Relaxed structures: Ga3Al2P4Sb

In Ga3Al2P4Sb, every Sb atom was replaced by N or Bi. Each began in the structure of Ga3Al2P4Sb, and the atoms and the lattice relaxed within its symmetry.

Ga3Al2P4Sb (R3m), relaxed in SOGGA (VASP):
{"group": "R3m", "cell": {"a": 3.931, "c": 48.321}, "sites": [["Al", "3a", 0, 0, 0.3976], ["Al", "3a", 0, 0, 0.9999], ["Ga", "3a", 0, 0, 0.2052], ["Ga", "3a", 0, 0, 0.6024], ["Ga", "3a", 0, 0, 0.7945], ["P", "3a", 0, 0, 0.3486], ["P", "3a", 0, 0, 0.5537], ["P", "3a", 0, 0, 0.7463], ["P", "3a", 0, 0, 0.951], ["Sb", "3a", 0, 0, 0.1508]]}

Ga3Al2P4Sb (R3m), relaxed in r2SCAN+rVV10 (our DFT code):
{"group": "R3m", "cell": {"a": 3.946, "c": 48.421}, "sites": [["Al", "3a", 0, 0, 0.0001], ["Al", "3a", 0, 0, 0.6022], ["Ga", "3a", 0, 0, 0.2052], ["Ga", "3a", 0, 0, 0.3977], ["Ga", "3a", 0, 0, 0.7952], ["P", "3a", 0, 0, 0.0489], ["P", "3a", 0, 0, 0.2536], ["P", "3a", 0, 0, 0.4465], ["P", "3a", 0, 0, 0.6512], ["Sb", "3a", 0, 0, 0.8494]]}

Ga3Al2P4Sb (R3m), relaxed in LC-ωPBE (our DFT code):
{"group": "R3m", "cell": {"a": 3.905, "c": 47.967}, "sites": [["Al", "3a", 0, 0, 0.0002], ["Al", "3a", 0, 0, 0.602], ["Ga", "3a", 0, 0, 0.2048], ["Ga", "3a", 0, 0, 0.398], ["Ga", "3a", 0, 0, 0.7954], ["P", "3a", 0, 0, 0.0492], ["P", "3a", 0, 0, 0.2532], ["P", "3a", 0, 0, 0.4467], ["P", "3a", 0, 0, 0.6512], ["Sb", "3a", 0, 0, 0.8494]]}

Ga3Al2P4N (R3m), relaxed in r2SCAN (our DFT code):
{"group": "R3m", "cell": {"a": 3.745, "c": 45.888}, "sites": [["Al", "3a", 0, 0, 0.0003], ["Al", "3a", 0, 0, 0.5968], ["Ga", "3a", 0, 0, 0.1939], ["Ga", "3a", 0, 0, 0.4035], ["Ga", "3a", 0, 0, 0.8065], ["N", "3a", 0, 0, 0.8491], ["P", "3a", 0, 0, 0.0518], ["P", "3a", 0, 0, 0.2451], ["P", "3a", 0, 0, 0.4546], ["P", "3a", 0, 0, 0.6483]]}

Ga3Al2P4N (R3m), relaxed in PBEsol (our DFT code):
{"group": "R3m", "cell": {"a": 3.735, "c": 45.887}, "sites": [["Al", "3a", 0, 0, 0.0004], ["Al", "3a", 0, 0, 0.5968], ["Ga", "3a", 0, 0, 0.1937], ["Ga", "3a", 0, 0, 0.4036], ["Ga", "3a", 0, 0, 0.8066], ["N", "3a", 0, 0, 0.8492], ["P", "3a", 0, 0, 0.0518], ["P", "3a", 0, 0, 0.245], ["P", "3a", 0, 0, 0.4546], ["P", "3a", 0, 0, 0.6483]]}

Ga3Al2P4N (R3m), relaxed in SOGGA (VASP):
{"group": "R3m", "cell": {"a": 3.722, "c": 45.788}, "sites": [["Al", "3a", 0, 0, 0.4032], ["Al", "3a", 0, 0, 0.9995], ["Ga", "3a", 0, 0, 0.1933], ["Ga", "3a", 0, 0, 0.5963], ["Ga", "3a", 0, 0, 0.8064], ["N", "3a", 0, 0, 0.1508], ["P", "3a", 0, 0, 0.3517], ["P", "3a", 0, 0, 0.5454], ["P", "3a", 0, 0, 0.7552], ["P", "3a", 0, 0, 0.9481]]}

Ga3Al2P4N (R3m), relaxed in r2SCAN+rVV10 (our DFT code):
{"group": "R3m", "cell": {"a": 3.735, "c": 45.804}, "sites": [["Al", "3a", 0, 0, 0.4032], ["Al", "3a", 0, 0, 0.9996], ["Ga", "3a", 0, 0, 0.1934], ["Ga", "3a", 0, 0, 0.5964], ["Ga", "3a", 0, 0, 0.8062], ["N", "3a", 0, 0, 0.1509], ["P", "3a", 0, 0, 0.3517], ["P", "3a", 0, 0, 0.5454], ["P", "3a", 0, 0, 0.755], ["P", "3a", 0, 0, 0.9482]]}

Ga3Al2P4N (R3m), relaxed in LC-ωPBE (our DFT code):
{"group": "R3m", "cell": {"a": 3.691, "c": 45.533}, "sites": [["Al", "3a", 0, 0, 0.0006], ["Al", "3a", 0, 0, 0.5968], ["Ga", "3a", 0, 0, 0.1938], ["Ga", "3a", 0, 0, 0.4037], ["Ga", "3a", 0, 0, 0.8065], ["N", "3a", 0, 0, 0.849], ["P", "3a", 0, 0, 0.052], ["P", "3a", 0, 0, 0.2446], ["P", "3a", 0, 0, 0.4546], ["P", "3a", 0, 0, 0.6482]]}

Ga3Al2P4N (R3m), relaxed in HSE06 (our DFT code):
{"group": "R3m", "cell": {"a": 3.744, "c": 45.946}, "sites": [["Al", "3a", 0, 0, 0.4031], ["Al", "3a", 0, 0, 0.9997], ["Ga", "3a", 0, 0, 0.1933], ["Ga", "3a", 0, 0, 0.5965], ["Ga", "3a", 0, 0, 0.8061], ["N", "3a", 0, 0, 0.1508], ["P", "3a", 0, 0, 0.3517], ["P", "3a", 0, 0, 0.5454], ["P", "3a", 0, 0, 0.7548], ["P", "3a", 0, 0, 0.9484]]}

Ga3Al2P4Bi (R3m), relaxed in SOGGA (VASP):
{"group": "R3m", "cell": {"a": 3.937, "c": 48.961}, "sites": [["Al", "3a", 0, 0, 0.3962], ["Al", "3a", 0, 0, 0.9998], ["Bi", "3a", 0, 0, 0.1517], ["Ga", "3a", 0, 0, 0.2077], ["Ga", "3a", 0, 0, 0.6036], ["Ga", "3a", 0, 0, 0.7919], ["P", "3a", 0, 0, 0.3479], ["P", "3a", 0, 0, 0.5552], ["P", "3a", 0, 0, 0.7445], ["P", "3a", 0, 0, 0.9515]]}

Ga3Al2P4Bi (R3m), relaxed in r2SCAN+rVV10 (our DFT code):
{"group": "R3m", "cell": {"a": 3.962, "c": 48.908}, "sites": [["Al", "3a", 0, 0, 0.3967], ["Al", "3a", 0, 0, 0.9999], ["Bi", "3a", 0, 0, 0.1512], ["Ga", "3a", 0, 0, 0.2068], ["Ga", "3a", 0, 0, 0.6032], ["Ga", "3a", 0, 0, 0.7928], ["P", "3a", 0, 0, 0.3482], ["P", "3a", 0, 0, 0.5547], ["P", "3a", 0, 0, 0.7451], ["P", "3a", 0, 0, 0.9515]]}

Ga3Al2P4Bi (R3m), relaxed in HSE06 (our DFT code):
{"group": "R3m", "cell": {"a": 3.98, "c": 49.033}, "sites": [["Al", "3a", 0, 0, 0.3968], ["Al", "3a", 0, 0, 0], ["Bi", "3a", 0, 0, 0.1509], ["Ga", "3a", 0, 0, 0.2065], ["Ga", "3a", 0, 0, 0.6031], ["Ga", "3a", 0, 0, 0.793], ["P", "3a", 0, 0, 0.3483], ["P", "3a", 0, 0, 0.5546], ["P", "3a", 0, 0, 0.745], ["P", "3a", 0, 0, 0.9516]]}
